Computed properties of Co3Ir3Al5Ge (Cmm2)

Co3Ir3Al5Ge was derived from Co6Al5Ge (Cmmm) by making a 1 + 1 superlattice of Co and Ru (001) planes (on the ordered crystal's own axes), then replacing Ru by Ir.

Method
VASP relaxed the cell in r2SCAN, with PBE PAW potentials (Al, Co, Ge_d, Ir), a 500 eV cutoff, Gaussian smearing of 0.1 eV. A copy was also relaxed with PBEsol (VASP) and the machine-learned potential MACE-MPA-0.

Computing times, on virtual CPUs of a shared Intel Xeon server
Method | k-points | One run
r2SCAN (VASP) | 8×6×8 | not given
r2SCAN (GPAW) | 8×6×8 | 25 min on 8 CPUs
PBEsol (VASP) | 8×6×8 | not given
rSCAN (VASP) | 8×6×8 | not given
OFR2 (VASP) | 8×6×8 | not given
MACE-MPA-0 | n/a | under 1 s on 1 CPU
PBEsol+DMFT (w2dynamics) | 10×6×10 | not given
One run is the wall time to compute the 12-atom cell from scratch, at fixed geometry with those k-points, plus any analysis of its bands, orbitals and charges, which differs between methods. DMFT's k-points and times are for primitive cells, which can have fewer atoms, and one run covers its bands and all the iterations of its loop.

r2SCAN tends to overstate a metal's moments. The spins were started parallel, and another order may lie lower.

Structure
The crystal is orthorhombic (Cmm2). Its primitive cell in extended XYZ format, in Å:
12
Lattice="-4.1316 0 0 0 0 -5.8811 2.0658 -6.1969 0" pbc="T T T"
Al -2.066 0 -0.08
Al 0 -2.072 -0.1
Al -2.066 -4.125 -0.1
Al 0 -2.107 -2.853
Al -2.066 -4.09 -2.853
Ir 0 0 -4.398
Ir 0 -4.146 -4.415
Ir -2.066 -2.051 -4.415
Co 0 0 -1.5
Co -2.066 -2.043 -1.483
Co 0 -4.153 -1.483
Ge -2.066 0 -2.785

Properties
Property | Method and value
Formation energy (eV/atom) | r2SCAN gives −0.699, PBEsol gives −0.673, MACE-MPA-0 gives −0.650
Spin moment per atom (μB) | r2SCAN gives 0.17, PBEsol gives 0.13
Volume per atom (Å³) | r2SCAN gives 12.55, PBEsol gives 12.46, MACE-MPA-0 gives 12.75
Bulk modulus (GPa) | MACE-MPA-0 gives 226

It has no band gap in r2SCAN, and the states at the Fermi level are mainly Co d and Ir d. Dynamical mean-field theory (PBEsol+DMFT in w2dynamics; U = 7.3 eV and J = 0.88 eV on Co d) describes the paramagnet at 600 K. Such results depend on U and J. The paramagnet is a Fermi liquid. It has a mass enhancement of 1.5 and no large unscreened d moment.

Stability
At 0 K, MACE-MPA-0 finds no imaginary vibration in a supercell of 24 atoms.